Crystal record: Nb4C3N (Fmm2)

This crystal was built from NbN (P-6m2) by replacing 75% of the N by C in an ordered pattern.

How was it computed?
We optimised the atoms and lattice with plane-wave r2SCAN in our DFT code, keeping the symmetry. For comparison we relaxed it with the hybrid HSE06 (our DFT code) and PBEsol (our DFT code).

Computing times, on virtual CPUs of a shared AMD EPYC server
Method | k-points | One run
r2SCAN (our DFT code) | 9×9×9 | 79 s on 1 CPU
PBEsol (our DFT code) | 9×9×9 | 72 s on 1 CPU
OFR2 (VASP) | 9×9×9 | not given
r2SCAN+SOC (our DFT code) | 9×9×9 | 1.9 min on 2 CPUs
HSE06 (our DFT code) | 7×7×7 | 60 s on 4 CPUs
RPA@r2SCAN (VASP) | n/a | not given
One run is the wall time to compute the 8-atom cell from scratch, at fixed geometry with those k-points, plus any analysis of its bands, orbitals and charges, which differs between methods. The RPA's time for a cell covers about twenty starts of its program, on the primitive cell and several k-meshes, which count as one run.

The formation energy's elemental references include diamond-cubic C. HSE06 tends to make a metal's bands too wide and its moments too large, so a GGA is often nearer to measurement. The density of states is a broadened average over interpolated bands, and can be 20% or more from the value at the Fermi level itself.

What does the calculation predict?
Method | Formation energy (eV/atom) | Volume per atom (Å³) | Bulk modulus (GPa) | Density of states within 0.4 eV of E_F (states/eV per atom)
r2SCAN | −0.541 | 11.39 | n/a | 0.63
HSE06 | −0.499 | 11.18 | n/a | 0.51
PBEsol | −0.507 | 11.15 | 298 | 0.65

It has no band gap in r2SCAN, and the states at the Fermi level are mainly Nb d. It has none in HSE06 either.

What is known of its stability?
At 0 K, r2SCAN finds no imaginary vibration at the zone centre, though HSE06 finds it unstable, with imaginary vibration at the zone centre (down to 163i cm⁻¹). Its r2SCAN energy of mixing from NbN and NbC in the P-6m2 structure is −16 meV/atom. The RPA's numerical error is about 5 meV per atom in a crystal with a clear gap and 15 in one without, or at times three times that, so it doesn't resolve smaller differences. In RPA@r2SCAN (VASP), at the r2SCAN geometry, this crystal's formation energy from the elements is −0.476 eV/atom, and its energy of mixing from NbN and NbC in the P-6m2 structure is −13.7 meV/atom.

Where are the atoms?
The crystal is orthorhombic (Fmm2). Its primitive cell in POSCAR format:
Nb4C3N
1.0
-1.5164 -2.6265 -2.8616
1.5164 2.6265 -2.8616
4.5446 -2.6239 2.8616
C N Nb
3 1 4
Direct
0.4161 0.9161 0.8322
0.4125 0.4194 0.332
0.9194 0.9125 0.332
0.9188 0.4188 0.8375
0.0005 0.0005 0.0011
0.0001 0.5001 0.4987
0.4986 0.9986 0.4987
0.5005 0.5005 0.0011